Computed properties of HfZr6CN6 (Cm)

The starting structure is that of ZrN (Fm-3m), with 1/7 of the N replaced by C and 1/7 of the Zr replaced by Hf in one ordered arrangement.

Structure relaxed by LDA in the program VASP. Relaxed separately: the machine-learned potential PET-MAD-S 1.6.

Computing times, on virtual CPUs of a shared server
Method | k-points | One run
LDA (VASP) | 8×8×5 | 2.4 min on 6 CPUs
PET-MAD-S 1.6 | n/a | under 1 s on 1 CPU
One run is the wall time to compute the 14-atom cell from scratch, at fixed geometry with those k-points, plus any analysis of its bands, orbitals and charges, which differs between methods.

The density of states is a broadened average over interpolated bands, and can be 20% or more from the value at the Fermi level itself. The formation energy's elemental references include diamond-cubic C.

data_HfZr6CN6
_symmetry_space_group_name_H-M 'Cm'
_symmetry_Int_Tables_number 8
_cell_length_a 10.16
_cell_length_b 4.533
_cell_length_c 7.18
_cell_angle_alpha 90
_cell_angle_beta 98.14
_cell_angle_gamma 90
loop_
_atom_site_label
_atom_site_fract_x
_atom_site_fract_y
_atom_site_fract_z
C1 0.7137 0 0.1461
N1 0.9991 0 0.9984
N2 0.4323 0 0.2899
N3 0.1437 0 0.4315
N4 0.8543 0 0.5688
N5 0.5723 0 0.7108
N6 0.2847 0 0.8546
Zr1 0.2148 0 0.1422
Zr2 0.9282 0 0.283
Zr3 0.3582 0 0.5724
Zr4 0.0695 0 0.7149
Zr5 0.7841 0 0.8585
Zr6 0.5009 0 0.0019
Hf1 0.6444 0 0.4271

Method | Formation energy (eV/atom) | Volume per atom (Å³) | Bulk modulus (GPa) | Density of states within 0.4 eV of E_F (states/eV per atom)
LDA | −2.035 | 11.69 | n/a | 0.30
PET-MAD-S 1.6 | −1.873 | 12.22 | 208 | n/a

It has no band gap in LDA, and the states at the Fermi level are mainly Zr d.

At 0 K, PET-MAD-S 1.6 finds no imaginary vibration in a supercell of 56 atoms.